Relaxed structures: In2GaAlSbAs3

A uniaxial stress strained In2GaAlSbAs3 along [100]. Positive strain is tensile. Indices refer to the conventional cell of the ordered crystal (Cm). The atoms and the rest of the lattice relaxed, so that the only stress is the imposed one.

In2GaAlSbAs3 (Cm), -1.5% uniaxial strain along [100], relaxed in PBEsol (GPAW):
{"group": "Cm", "cell": {"a": 13.876, "b": 4.243, "c": 7.362, "beta": 99.73}, "sites": [["Al", "2a", 0.0008, 0.5, 0.4991], ["As", "2a", 0.1797, 0.5, 0.5616], ["As", "2a", 0.4429, 0, 0.8093], ["As", "2a", 0.4474, 0.5, 0.3203], ["Ga", "2a", 0.4903, 0.5, 0.9968], ["In", "2a", 0.252, 0, 0.7366], ["In", "2a", 0.2564, 0.5, 0.2668], ["Sb", "2a", 0.1806, 0, 0.0596]]}

In2GaAlSbAs3 (Cm), -3% uniaxial strain along [100], relaxed in PBEsol (GPAW):
{"group": "Cm", "cell": {"a": 13.665, "b": 4.255, "c": 7.395, "beta": 99.43}, "sites": [["Al", "2a", 0.4997, 0, 0.4988], ["As", "2a", 0.1801, 0.5, 0.5621], ["As", "2a", 0.4439, 0, 0.8103], ["As", "2a", 0.4483, 0.5, 0.3208], ["Ga", "2a", 0.4897, 0.5, 0.9966], ["In", "2a", 0.2513, 0, 0.7355], ["In", "2a", 0.2554, 0.5, 0.2661], ["Sb", "2a", 0.1817, 0, 0.0599]]}

In2GaAlSbAs3 (Cm), -4.5% uniaxial strain along [100], relaxed in PBEsol (GPAW):
{"group": "Cm", "cell": {"a": 13.454, "b": 4.267, "c": 7.432, "beta": 99.16}, "sites": [["Al", "2a", 0.4985, 0, 0.4987], ["As", "2a", 0.1806, 0.5, 0.5624], ["As", "2a", 0.445, 0, 0.8114], ["As", "2a", 0.4493, 0.5, 0.3215], ["Ga", "2a", 0.4888, 0.5, 0.9966], ["In", "2a", 0.2505, 0, 0.7343], ["In", "2a", 0.2544, 0.5, 0.2653], ["Sb", "2a", 0.1828, 0, 0.0598]]}

In2GaAlSbAs3 (Cm), -4.5% uniaxial strain along [100], other dimensions held, relaxed in PBEsol (GPAW):
{"group": "Cm", "cell": {"a": 13.454, "b": 4.233, "c": 7.319, "beta": 99.63}, "sites": [["Al", "2a", 0.4987, 0, 0.4984], ["As", "2a", 0.18, 0.5, 0.5625], ["As", "2a", 0.4449, 0, 0.8111], ["As", "2a", 0.4493, 0.5, 0.3214], ["Ga", "2a", 0.4888, 0.5, 0.9965], ["In", "2a", 0.2511, 0, 0.7345], ["In", "2a", 0.2552, 0.5, 0.2659], ["Sb", "2a", 0.182, 0, 0.0597]]}
